Relaxed structures: Hf2Fe2Zn

In Hf2Fe2Zn, one Fe atom in 12 was replaced by Mn, Co or Cu. All runs used one cell of 30 atoms, in which the atoms and the lattice relaxed.

Hf2Fe2Zn (P4/mbm), spin-polarized, relaxed in PBEsol:
{"group": "P4/mbm", "cell": {"a": 6.347, "c": 3.762}, "sites": [["Fe", "4h", 0.1168, 0.3832, 0.5], ["Hf", "4g", 0.1846, 0.6846, 0], ["Zn", "2b", 0, 0, 0.5]]}

Mn substituting for Fe in Hf2Fe2Zn (P4/mbm), 1 in 12, spin-polarized, relaxed in PBEsol:
{"group": "Amm2", "cell": {"a": 11.395, "b": 8.964, "c": 8.932}, "sites": [["Fe", "2a", 0, 0, 0.1163], ["Fe", "4c", 0.3336, 0, 0.1173], ["Fe", "4c", 0.3341, 0, 0.883], ["Fe", "4d", 0, 0.1175, 0.5], ["Fe", "8f", 0.3336, 0.1168, 0.4997], ["Hf", "2b", 0.5, 0, 0.3154], ["Hf", "2b", 0.5, 0, 0.6841], ["Hf", "4c", 0.1677, 0, 0.3158], ["Hf", "4c", 0.1681, 0, 0.6841], ["Hf", "4e", 0.5, 0.1845, 0.9993], ["Hf", "8f", 0.1686, 0.1849, 0.9997], ["Mn", "2a", 0, 0, 0.8886], ["Zn", "4d", 0, 0.2496, 0.25], ["Zn", "8f", 0.3344, 0.25, 0.7497]]}

Co substituting for Fe in Hf2Fe2Zn (P4/mbm), 1 in 12, spin-polarized, relaxed in PBEsol:
{"group": "Amm2", "cell": {"a": 11.207, "b": 8.979, "c": 9.025}, "sites": [["Co", "2a", 0, 0, 0.8653], ["Fe", "2a", 0, 0, 0.1075], ["Fe", "4c", 0.3319, 0, 0.1207], ["Fe", "4c", 0.3335, 0, 0.8873], ["Fe", "4d", 0, 0.1169, 0.5078], ["Fe", "8f", 0.3333, 0.1172, 0.4968], ["Hf", "2b", 0.5, 0, 0.3144], ["Hf", "2b", 0.5, 0, 0.6837], ["Hf", "4c", 0.1622, 0, 0.3164], ["Hf", "4c", 0.1721, 0, 0.6844], ["Hf", "4e", 0.5, 0.1842, 0.0005], ["Hf", "8f", 0.1657, 0.1838, 0.0013], ["Zn", "4d", 0, 0.2464, 0.2525], ["Zn", "8f", 0.3331, 0.2489, 0.7494]]}

Cu substituting for Fe in Hf2Fe2Zn (P4/mbm), 1 in 12, spin-polarized, relaxed in PBEsol:
{"group": "Amm2", "cell": {"a": 11.245, "b": 8.97, "c": 9.05}, "sites": [["Cu", "2a", 0, 0, 0.8446], ["Fe", "2a", 0, 0, 0.1041], ["Fe", "4c", 0.3311, 0, 0.128], ["Fe", "4c", 0.333, 0, 0.8942], ["Fe", "4d", 0, 0.1159, 0.5177], ["Fe", "8f", 0.3339, 0.119, 0.4908], ["Hf", "2b", 0.5, 0, 0.3141], ["Hf", "2b", 0.5, 0, 0.6823], ["Hf", "4c", 0.1575, 0, 0.3183], ["Hf", "4c", 0.186, 0, 0.6789], ["Hf", "4e", 0.5, 0.1826, 0.0015], ["Hf", "8f", 0.1648, 0.1827, 0.0033], ["Zn", "4d", 0, 0.2414, 0.2552], ["Zn", "8f", 0.3347, 0.2469, 0.7478]]}
